Crystal record: Mn3Ni20P6 (Fm-3m)

The starting structure is Materials Project mp-21642.

Method
VASP relaxed the atoms and the lattice in PBE, with PBE PAW potentials (P, Mn_pv, Ni_pv), a 520 eV cutoff, Gaussian smearing of 0.1 eV and 4×4×4 k-points along the computed cell's own vectors. The spins are collinear and spin–orbit coupling is left out, so no moment has an orbital part. An atom's moment is the part within a sphere round it, so the atoms' moments needn't add up to the cell's. In a test, such moments on V to Ni lay typically 0.2 to 0.4 μB from measured ordered moments. In a test, a search of spin orders like the one below ended with antiparallel spins for three in four known antiferromagnets, and with parallel ones for seven in eight ferromagnets.

Computing times, on virtual CPUs of a shared Intel Xeon server
Method | k-points | Work | Runs | Total CPU time
PBE (VASP) | 4×4×4 | 1 cell of 29 atoms, relaxed | 4 | 2.5 h
A total includes any relaxation, mostly from another method's geometry, and further runs for band edges, spin states, other properties or references, whose cells and meshes can differ.

The PBE formation energy is against the pure elements, each relaxed by the same method, and has no fitted corrections. In a test on known compounds, such values lay typically 0.05 eV per atom from measured enthalpies, and over 0.18 in one case of ten. It doesn't show whether the crystal is stable against other compounds.

Structure
The crystal is cubic (Fm-3m). Its 29-atom cell in extended XYZ format, in Å:
29
Lattice="0 5.5145 5.5145 5.5145 0 5.5145 5.5145 5.5145 0" pbc="T T T"
P 5.515 8.109 5.515
P 5.515 2.92 5.515
P 8.109 5.515 5.515
P 5.515 5.515 2.92
P 5.515 5.515 8.109
P 2.92 5.515 5.515
Mn 8.272 8.272 8.272
Mn 2.757 2.757 2.757
Mn 0 0 0
Ni 6.816 6.816 4.213
Ni 6.816 6.816 6.816
Ni 1.92 0 1.92
Ni 0 1.92 1.92
Ni 5.515 3.595 1.92
Ni 4.213 6.816 6.816
Ni 3.595 5.515 1.92
Ni 1.92 1.92 0
Ni 1.92 3.595 5.515
Ni 5.515 1.92 3.595
Ni 3.595 3.595 0
Ni 3.595 1.92 5.515
Ni 0 3.595 3.595
Ni 3.595 0 3.595
Ni 6.816 4.213 6.816
Ni 4.213 4.213 6.816
Ni 4.213 6.816 4.213
Ni 6.816 4.213 4.213
Ni 4.213 4.213 4.213
Ni 1.92 5.515 3.595

Spin moments in μB, in the same order of atoms:
PBE: 0.00 0.00 0.00 0.00 0.00 0.00 3.98 3.98 3.69 0.11 0.11 0.12 0.12 0.12 0.11 0.12 0.12 0.12 0.12 0.12 0.12 0.12 0.12 0.11 0.11 0.11 0.11 0.11 0.12

Results
Net spin moment of the 29-atom cell: PBE gives 14.14 μB
Formation energy: PBE gives −0.387 eV/atom
Volume: PBE gives 11.57 Å³ per atom

In PBE the state given has parallel spins, and no gap or one of under 0.1 eV. Its spins started with sizes of 4 μB on Mn and 1.5 μB on Ni. The crystal was first relaxed from a start with parallel spins, and two other patterns of signs were then tried at that geometry. The first state is the one given. The nearest other had antiparallel spins that don't cancel, with a net moment of 4.71 μB for this cell, and lay 8 meV per atom of Mn above it. So small a difference leaves the true order open. The relaxation kept the symmetry of the atoms and their starting spins. Any distortions of under 0.02 Å were then averaged out.

Experiment
The measured lattice constant a is 11.082 Å at 295 K (Cedervall et al., 2016), while PBE gives 11.029 Å. The measured ordered moment of Mn is 4.3 μB at 4 K (Cedervall et al., 2016; it includes the orbital moment).